Relaxed structures: Na5Cl3Br2

Films of Na5Cl3Br2 with (100) faces were cut to different thicknesses. Each has the bulk's composition, and bare surfaces. Indices refer to the conventional cell of the ordered crystal (C2/m). On the cubic axes of the simpler crystal in which Cl and Br aren't told apart, (100) is of the type {310}. The in-plane lattice was held at the bulk's, and all atoms relaxed.

The (100) surface of Na5Cl3Br2 (C2/m), 4.5 Å film, relaxed in PBEsol (VASP):
10
Lattice="5.7391 0 0 0 9.0497 0 0 0 16.5934" pbc="T T F"
Br 2.87 8.975 6.085
Na 0 8.981 6.384
Cl 0 1.886 8.235
Na 2.87 1.865 8.242
Na 0 4.515 8.297
Cl 2.87 4.515 8.297
Cl 0 7.144 8.359
Na 2.87 7.166 8.352
Na 0 0.049 10.209
Br 2.87 0.056 10.508

The (100) surface of Na5Cl3Br2 (C2/m), 9.1 Å film, relaxed in PBEsol (VASP):
20
Lattice="5.7391 0 0 0 9.0497 0 0 0 21.1332" pbc="T T F"
Br 2.87 8.282 6.326
Na 0 8.44 6.689
Na 2.87 1.932 7.383
Cl 0 1.954 7.428
Na 0 4.501 8.38
Cl 2.87 4.493 8.356
Na 2.87 7.124 9.071
Cl 0 7.179 9.136
Br 2.87 0.847 10.046
Na 0 0.844 10.091
Na 2.87 3.652 11.042
Br 0 3.649 11.087
Cl 2.87 6.367 11.997
Na 0 6.421 12.062
Cl 0 0.003 12.777
Na 2.87 9.045 12.753
Cl 2.87 2.542 13.705
Na 0 2.564 13.75
Na 2.87 5.105 14.444
Br 0 5.263 14.808

The (100) surface of Na5Cl3Br2 (C2/m), 13.6 Å film, relaxed in PBEsol (VASP):
30
Lattice="5.7391 0 0 0 9.0497 0 0 0 25.6729" pbc="T T F"
Br 2.87 8.273 6.325
Na 0 8.426 6.64
Cl 0 1.919 7.438
Na 2.87 1.9 7.429
Na 0 4.461 8.388
Cl 2.87 4.465 8.358
Na 2.87 7.108 9.071
Cl 0 7.172 9.088
Na 0 0.836 10.083
Br 2.87 0.837 10.107
Br 0 3.594 11.103
Na 2.87 3.672 11.086
Na 0 6.443 11.834
Cl 2.87 6.361 11.872
Cl 0 9.03 12.836
Na 2.87 9.03 12.836
Na 0 2.567 13.839
Cl 2.87 2.649 13.801
Na 2.87 5.338 14.587
Br 0 5.416 14.57
Na 0 8.174 15.59
Br 2.87 8.174 15.566
Cl 0 1.839 16.585
Na 2.87 1.903 16.602
Na 0 4.549 17.285
Cl 2.87 4.545 17.315
Cl 0 7.091 18.235
Na 2.87 7.11 18.244
Na 0 0.584 19.033
Br 2.87 0.738 19.348

The (100) surface of Na5Cl3Br2 (C2/m), 18.2 Å film, relaxed in PBEsol (VASP):
40
Lattice="5.7391 0 0 0 9.0497 0 0 0 30.2127" pbc="T T F"
Br 2.87 8.258 6.321
Na 0 8.414 6.65
Cl 0 1.907 7.44
Na 2.87 1.885 7.424
Cl 2.87 4.46 8.332
Na 0 4.457 8.366
Na 2.87 7.098 9.073
Cl 0 7.159 9.095
Na 0 0.821 10.097
Br 2.87 0.825 10.107
Na 2.87 3.668 11.048
Br 0 3.598 11.087
Cl 2.87 6.345 11.871
Na 0 6.428 11.861
Cl 0 9.013 12.836
Na 2.87 9.002 12.846
Cl 2.87 2.661 13.738
Na 0 2.567 13.805
Na 2.87 5.339 14.568
Br 0 5.409 14.624
Br 2.87 8.117 15.589
Na 0 8.187 15.645
Na 2.87 1.909 16.408
Cl 0 1.815 16.475
Na 0 4.524 17.367
Cl 2.87 4.513 17.377
Cl 0 7.181 18.342
Na 2.87 7.098 18.351
Br 2.87 0.878 19.126
Na 0 0.808 19.165
Br 0 3.651 20.105
Na 2.87 3.655 20.116
Na 0 6.428 21.14
Cl 2.87 6.367 21.118
Na 2.87 0.019 21.847
Cl 0 0.016 21.881
Na 0 2.591 22.789
Cl 2.87 2.569 22.773
Na 2.87 5.112 23.563
Br 0 5.267 23.892
